Relaxed structures: YVO4

A uniaxial stress strained YVO4 along [110]. Positive strain is tensile. The atoms and the rest of the lattice relaxed, so that the only stress is the imposed one.

YVO4 (I41/amd), -1.5% uniaxial strain along [110], relaxed in PBEsol (VASP):
{"group": "Fddd", "origin": 2, "cell": {"a": 6.252, "b": 9.902, "c": 10.167}, "sites": [["O", "32h", 0.05, 0.2814, 0.9665], ["V", "8b", 0.125, 0.125, 0.625], ["Y", "8a", 0.125, 0.125, 0.125]]}

YVO4 (I41/amd), +1.5% uniaxial strain along [110], relaxed in PBEsol (VASP):
{"group": "Fddd", "origin": 2, "cell": {"a": 6.24, "b": 9.937, "c": 10.203}, "sites": [["O", "32h", 0.0501, 0.2816, 0.4663], ["V", "8a", 0.125, 0.125, 0.125], ["Y", "8b", 0.125, 0.125, 0.625]]}

YVO4 (I41/amd), +3% uniaxial strain along [110], relaxed in PBEsol (VASP):
{"group": "Fddd", "origin": 2, "cell": {"a": 6.233, "b": 9.826, "c": 10.354}, "sites": [["O", "32h", 0.0502, 0.2806, 0.4653], ["V", "8a", 0.125, 0.125, 0.125], ["Y", "8b", 0.125, 0.125, 0.625]]}

YVO4 (I41/amd), +3% uniaxial strain along [110], other dimensions held, relaxed in PBEsol (VASP):
{"group": "Fddd", "origin": 2, "cell": {"a": 6.246, "b": 10.052, "c": 10.354}, "sites": [["O", "32h", 0.0503, 0.2823, 0.4655], ["V", "8a", 0.125, 0.125, 0.125], ["Y", "8b", 0.125, 0.125, 0.625]]}
